Relaxed structures: LaNiSnH2

Films of LaNiSnH2 with (11-20) faces were cut to different thicknesses. Each has the bulk's composition, and bare surfaces. Indices refer to the conventional cell of the ordered crystal (P63/mmc). The in-plane lattice was held at the bulk's, and all atoms relaxed.

LaNiSnH2 (P63/mmc), relaxed in PBE:
{"group": "P6_3/mmc", "cell": {"a": 4.444, "c": 8.731}, "sites": [["H", "4f", "1/3", "2/3", 0.5669], ["La", "2a", 0, 0, 0], ["Ni", "2d", "1/3", "2/3", 0.75], ["Sn", "2c", "1/3", "2/3", 0.25]]}

The (11-20) surface of LaNiSnH2 (P63/mmc), 4.4 Å film, relaxed in PBE:
20
Lattice="8.7311 0 0 0 7.697 0 0 0 15.2221" pbc="T T F"
Sn 6.548 1.213 6.143
Sn 2.183 6.484 6.143
H 0.62 1.395 6.541
H 3.746 1.395 6.541
H 4.985 6.302 6.541
H 8.111 6.302 6.541
Ni 2.183 1.336 6.826
La 0 3.848 6.818
La 4.366 3.848 6.818
Ni 6.548 6.361 6.826
La 0 0 8.404
La 4.366 0 8.404
Ni 6.548 2.512 8.396
Ni 2.183 5.185 8.396
H 4.985 2.454 8.681
H 8.111 2.454 8.681
H 0.62 5.243 8.681
H 3.746 5.243 8.681
Sn 2.183 2.635 9.079
Sn 6.548 5.062 9.079

The (11-20) surface of LaNiSnH2 (P63/mmc), 6.7 Å film, relaxed in PBE:
30
Lattice="8.7311 0 0 0 7.697 0 0 0 17.4442" pbc="T T F"
Sn 6.548 1.311 6.306
Sn 2.183 6.386 6.306
H 0.597 1.314 6.571
H 3.768 1.314 6.571
H 4.963 6.383 6.571
H 8.134 6.383 6.571
Ni 2.183 1.227 6.709
La 0 3.848 6.663
La 4.366 3.848 6.663
Ni 6.548 6.47 6.709
La 0 0 8.722
La 4.366 0 8.722
Ni 6.548 2.413 8.722
H 4.952 2.509 8.722
H 8.144 2.509 8.722
Sn 2.183 2.71 8.722
Sn 6.548 4.987 8.722
H 0.587 5.188 8.722
H 3.779 5.188 8.722
Ni 2.183 5.284 8.722
Ni 2.183 1.227 10.736
Ni 6.548 6.47 10.736
La 0 3.848 10.782
La 4.366 3.848 10.782
H 0.597 1.314 10.873
H 3.768 1.314 10.873
H 4.963 6.383 10.873
H 8.134 6.383 10.873
Sn 6.548 1.311 11.139
Sn 2.183 6.386 11.139

The (11-20) surface of LaNiSnH2 (P63/mmc), 8.9 Å film, relaxed in PBE:
40
Lattice="8.7311 0 0 0 7.697 0 0 0 19.6663" pbc="T T F"
Sn 6.548 1.304 6.233
Sn 2.183 6.393 6.233
H 0.605 1.337 6.539
H 3.761 1.337 6.539
H 4.97 6.36 6.539
H 8.127 6.36 6.539
Ni 2.183 1.239 6.725
La 0 3.848 6.727
La 4.366 3.848 6.727
Ni 6.548 6.458 6.725
La 0 0 8.575
La 4.366 0 8.575
Ni 6.548 2.488 8.605
Ni 2.183 5.209 8.605
H 4.953 2.52 8.717
H 8.143 2.52 8.717
H 0.588 5.177 8.717
H 3.778 5.177 8.717
Sn 2.183 2.636 8.834
Sn 6.548 5.061 8.834
Sn 6.548 1.212 10.832
Sn 2.183 6.485 10.832
H 0.588 1.328 10.95
H 3.778 1.328 10.95
H 4.953 6.369 10.95
H 8.143 6.369 10.95
Ni 2.183 1.361 11.062
La 0 3.848 11.091
La 4.366 3.848 11.091
Ni 6.548 6.336 11.062
La 0 0 12.939
La 4.366 0 12.939
Ni 6.548 2.61 12.941
Ni 2.183 5.087 12.941
H 4.97 2.511 13.127
H 8.127 2.511 13.127
H 0.605 5.186 13.127
H 3.761 5.186 13.127
Sn 2.183 2.545 13.433
Sn 6.548 5.152 13.433
